Relaxed structures: SnSi3CGe3

In SnSi3CGe3, every Sn atom was replaced by Nb, Ta or Pb. Each began in the structure of SnSi3CGe3, and the atoms and the lattice relaxed within its symmetry.

SnSi3CGe3 (Pmm2), relaxed in r2SCAN (our DFT code):
{"group": "Pmm2", "cell": {"a": 3.839, "b": 7.58, "c": 5.421}, "sites": [["C", "1d", 0.5, 0.5, 0.2966], ["Ge", "1c", 0.5, 0, 0.2375], ["Ge", "2g", 0, 0.2548, 0.7338], ["Si", "1a", 0, 0, 0.9752], ["Si", "2h", 0.5, 0.283, 0.4783], ["Sn", "1b", 0, 0.5, 0.0666]]}

SnSi3CGe3 (Pmm2), relaxed in LDA (GPAW):
{"group": "Pmm2", "cell": {"a": 3.806, "b": 7.518, "c": 5.377}, "sites": [["C", "1d", 0.5, 0.5, 0.2937], ["Ge", "1c", 0.5, 0, 0.2397], ["Ge", "2g", 0, 0.2565, 0.7344], ["Si", "1a", 0, 0, 0.9753], ["Si", "2h", 0.5, 0.2836, 0.4769], ["Sn", "1b", 0, 0.5, 0.0687]]}

SnSi3CGe3 (Pmm2), relaxed in SCAN (VASP):
{"group": "Pmm2", "cell": {"a": 3.843, "b": 7.575, "c": 5.426}, "sites": [["C", "1d", 0.5, 0.5, 0.2981], ["Ge", "1c", 0.5, 0, 0.2373], ["Ge", "2g", 0, 0.2548, 0.7334], ["Si", "1a", 0, 0, 0.9754], ["Si", "2h", 0.5, 0.2832, 0.4779], ["Sn", "1b", 0, 0.5, 0.0665]]}

SnSi3CGe3 (Pmm2), relaxed in HSE06 (our DFT code):
{"group": "Pmm2", "cell": {"a": 3.834, "b": 7.572, "c": 5.423}, "sites": [["C", "1d", 0.5, 0.5, 0.2951], ["Ge", "1c", 0.5, 0, 0.2379], ["Ge", "2g", 0, 0.2557, 0.7342], ["Si", "1a", 0, 0, 0.9749], ["Si", "2h", 0.5, 0.2836, 0.4777], ["Sn", "1b", 0, 0.5, 0.0684]]}

SnSi3CGe3 (Pmm2), relaxed in HISS+SOC (our DFT code):
{"group": "Pmm2", "cell": {"a": 3.811, "b": 7.528, "c": 5.393}, "sites": [["C", "1d", 0.5, 0.5, 0.2943], ["Ge", "1c", 0.5, 0, 0.2378], ["Ge", "2g", 0, 0.2558, 0.7346], ["Si", "1a", 0, 0, 0.9751], ["Si", "2h", 0.5, 0.2833, 0.4779], ["Sn", "1b", 0, 0.5, 0.0679]]}

NbSi3CGe3 (Pmm2), relaxed in PBEsol (our DFT code):
{"group": "Pmm2", "cell": {"a": 3.789, "b": 7.214, "c": 5.483}, "sites": [["C", "1d", 0.5, 0.5, 0.2813], ["Ge", "1c", 0.5, 0, 0.2282], ["Ge", "2g", 0, 0.285, 0.7372], ["Nb", "1b", 0, 0.5, 0.1138], ["Si", "1a", 0, 0, 0.9683], ["Si", "2h", 0.5, 0.2784, 0.467]]}

NbSi3CGe3 (Pmm2), relaxed in LDA (GPAW):
{"group": "Pmm2", "cell": {"a": 3.762, "b": 7.194, "c": 5.442}, "sites": [["C", "1d", 0.5, 0.5, 0.2807], ["Ge", "1c", 0.5, 0, 0.2285], ["Ge", "2g", 0, 0.2858, 0.7387], ["Nb", "1b", 0, 0.5, 0.1145], ["Si", "1a", 0, 0, 0.9666], ["Si", "2h", 0.5, 0.2788, 0.4661]]}

NbSi3CGe3 (Pmm2), relaxed in SCAN (VASP):
{"group": "Pmm2", "cell": {"a": 3.815, "b": 7.266, "c": 5.477}, "sites": [["C", "1d", 0.5, 0.5, 0.2842], ["Ge", "1c", 0.5, 0, 0.2284], ["Ge", "2g", 0, 0.2809, 0.736], ["Nb", "1b", 0, 0.5, 0.1091], ["Si", "1a", 0, 0, 0.9694], ["Si", "2h", 0.5, 0.2787, 0.4685]]}

NbSi3CGe3 (Pmm2), relaxed in HSE06 (our DFT code):
{"group": "Pmm2", "cell": {"a": 3.807, "b": 7.302, "c": 5.438}, "sites": [["C", "1d", 0.5, 0.5, 0.2812], ["Ge", "1c", 0.5, 0, 0.2291], ["Ge", "2g", 0, 0.2819, 0.737], ["Nb", "1b", 0, 0.5, 0.1129], ["Si", "1a", 0, 0, 0.9679], ["Si", "2h", 0.5, 0.2789, 0.4675]]}

TaSi3CGe3 (Pmm2), relaxed in r2SCAN (our DFT code):
{"group": "Pmm2", "cell": {"a": 3.81, "b": 7.42, "c": 5.355}, "sites": [["C", "1d", 0.5, 0.5, 0.2801], ["Ge", "1c", 0.5, 0, 0.23], ["Ge", "2g", 0, 0.2788, 0.7402], ["Si", "1a", 0, 0, 0.965], ["Si", "2h", 0.5, 0.2789, 0.4668], ["Ta", "1b", 0, 0.5, 0.111]]}

TaSi3CGe3 (Pmm2), relaxed in PBEsol (our DFT code):
{"group": "Pmm2", "cell": {"a": 3.805, "b": 7.399, "c": 5.33}, "sites": [["C", "1d", 0.5, 0.5, 0.2802], ["Ge", "1c", 0.5, 0, 0.2283], ["Ge", "2g", 0, 0.2827, 0.7414], ["Si", "1a", 0, 0, 0.9619], ["Si", "2h", 0.5, 0.2788, 0.4645], ["Ta", "1b", 0, 0.5, 0.1178]]}

TaSi3CGe3 (Pmm2), relaxed in LDA (GPAW):
{"group": "Pmm2", "cell": {"a": 3.779, "b": 7.343, "c": 5.318}, "sites": [["C", "1d", 0.5, 0.5, 0.2797], ["Ge", "1c", 0.5, 0, 0.2289], ["Ge", "2g", 0, 0.2835, 0.7419], ["Si", "1a", 0, 0, 0.9622], ["Si", "2h", 0.5, 0.2791, 0.4645], ["Ta", "1b", 0, 0.5, 0.1164]]}

TaSi3CGe3 (Pmm2), relaxed in SCAN (VASP):
{"group": "Pmm2", "cell": {"a": 3.807, "b": 7.408, "c": 5.348}, "sites": [["C", "1d", 0.5, 0.5, 0.2792], ["Ge", "1c", 0.5, 0, 0.2305], ["Ge", "2g", 0, 0.28, 0.7407], ["Si", "1a", 0, 0, 0.965], ["Si", "2h", 0.5, 0.2795, 0.4662], ["Ta", "1b", 0, 0.5, 0.1115]]}

TaSi3CGe3 (Pmm2), relaxed in HSE06 (our DFT code):
{"group": "Pmm2", "cell": {"a": 3.817, "b": 7.422, "c": 5.343}, "sites": [["C", "1d", 0.5, 0.5, 0.2795], ["Ge", "1c", 0.5, 0, 0.2293], ["Ge", "2g", 0, 0.2802, 0.74], ["Si", "1a", 0, 0, 0.9638], ["Si", "2h", 0.5, 0.2789, 0.466], ["Ta", "1b", 0, 0.5, 0.1154]]}

PbSi3CGe3 (Pmm2), relaxed in r2SCAN (our DFT code):
{"group": "Pmm2", "cell": {"a": 3.889, "b": 7.626, "c": 5.484}, "sites": [["C", "1d", 0.5, 0.5, 0.3122], ["Ge", "1c", 0.5, 0, 0.2349], ["Ge", "2g", 0, 0.2477, 0.7273], ["Pb", "1b", 0, 0.5, 0.0623], ["Si", "1a", 0, 0, 0.977], ["Si", "2h", 0.5, 0.282, 0.4795]]}

PbSi3CGe3 (Pmm2), relaxed in LDA (GPAW):
{"group": "Pmm2", "cell": {"a": 3.855, "b": 7.56, "c": 5.434}, "sites": [["C", "1d", 0.5, 0.5, 0.3083], ["Ge", "1c", 0.5, 0, 0.2375], ["Ge", "2g", 0, 0.2495, 0.7281], ["Pb", "1b", 0, 0.5, 0.0641], ["Si", "1a", 0, 0, 0.9777], ["Si", "2h", 0.5, 0.2824, 0.4782]]}

PbSi3CGe3 (Pmm2), relaxed in SCAN (VASP):
{"group": "Pmm2", "cell": {"a": 3.895, "b": 7.62, "c": 5.486}, "sites": [["C", "1d", 0.5, 0.5, 0.3146], ["Ge", "1c", 0.5, 0, 0.2353], ["Ge", "2g", 0, 0.247, 0.7266], ["Pb", "1b", 0, 0.5, 0.0605], ["Si", "1a", 0, 0, 0.9779], ["Si", "2h", 0.5, 0.2823, 0.4792]]}

PbSi3CGe3 (Pmm2), relaxed in HSE06 (our DFT code):
{"group": "Pmm2", "cell": {"a": 3.882, "b": 7.616, "c": 5.478}, "sites": [["C", "1d", 0.5, 0.5, 0.3091], ["Ge", "1c", 0.5, 0, 0.2357], ["Ge", "2g", 0, 0.249, 0.7283], ["Pb", "1b", 0, 0.5, 0.0639], ["Si", "1a", 0, 0, 0.977], ["Si", "2h", 0.5, 0.2826, 0.4788]]}

PbSi3CGe3 (Pmm2), relaxed in HISS+SOC (our DFT code):
{"group": "Pmm2", "cell": {"a": 3.855, "b": 7.563, "c": 5.44}, "sites": [["C", "1d", 0.5, 0.5, 0.307], ["Ge", "1c", 0.5, 0, 0.2361], ["Ge", "2g", 0, 0.2498, 0.7293], ["Pb", "1b", 0, 0.5, 0.0631], ["Si", "1a", 0, 0, 0.9774], ["Si", "2h", 0.5, 0.2824, 0.4789]]}
